Monoclinic K3AsP2 from first principles

This crystal was built from K3BP2 (C2/c) by replacing B by As.

The geometry is from r2SCAN (our DFT code, 500 eV cutoff) under symmetry constraints. Single-point runs followed with the hybrid DD-RSH-CAM (our DFT code). Values from PBEsol (our DFT code) follow a separate relaxation.

Computing times, on virtual CPUs of a shared AMD EPYC server
Method | k-points | One run
r2SCAN (our DFT code) | 4×4×3 | 86 s on 1 CPU
r2SCAN (VASP) | 4×4×3 | not given
PBEsol (our DFT code) | 4×4×3 | 39 s on 1 CPU
SCAN (GPAW) | 4×4×3 | not given
LMBJ (VASP) | 4×4×3 | not given
DD-RSH-CAM (our DFT code) | 2×2×2 | 70 s on 1 CPU
One run is the wall time to compute the 12-atom cell from scratch, at fixed geometry with those k-points, plus any analysis of its bands, orbitals and charges, which differs between methods. One run of DD-RSH-CAM (our DFT code) leaves out the run for its permittivity.

The formation energy's elemental references include orthorhombic P. DD-RSH-CAM is a range-separated dielectric-dependent hybrid on PBE, with full exact exchange at short range and a share 1/ε∞ at long range. Its range is here the published mean, and isn't fitted. By the cell's electronic permittivity in r2SCAN, 1/ε∞ is 17.5%.

The crystal is monoclinic (C2/c). Its primitive cell in POSCAR format:
K3AsP2
1.0
4.8648 -4.8784 -0.022
4.8648 4.8784 -0.022
-3.3894 0 8.3689
As P K
2 4 6
Direct
0.1502 0.8498 0.25
0.8498 0.1502 0.75
0.8746 0.3996 0.6436
0.1254 0.6004 0.3564
0.6004 0.1254 0.8564
0.3996 0.8746 0.1436
0.8055 0.1945 0.25
0.1945 0.8055 0.75
0.7325 0.6499 0.9542
0.2675 0.3501 0.0458
0.3501 0.2675 0.5458
0.6499 0.7325 0.4542

Band gap (eV): r2SCAN gives 0.67, DD-RSH-CAM gives 1.53, PBEsol gives 0.56
Formation energy (eV/atom): r2SCAN gives −0.434, PBEsol gives −0.283
Volume per atom (Å³): r2SCAN gives 33.04, PBEsol gives 32.04
Harmonic-mean electron mass (m_e): r2SCAN gives 1.904, PBEsol gives 1.499
Highest TO phonon at Γ (cm⁻¹): PBEsol gives 400

In r2SCAN the gap is indirect; the valence edge is mainly P p; the conduction edge is mainly As p and P p. The hybrid HSE06 in our DFT code has no result, as it relaxes the crystal to another structure.

At 0 K, PBEsol finds almost no stiffness against one strain.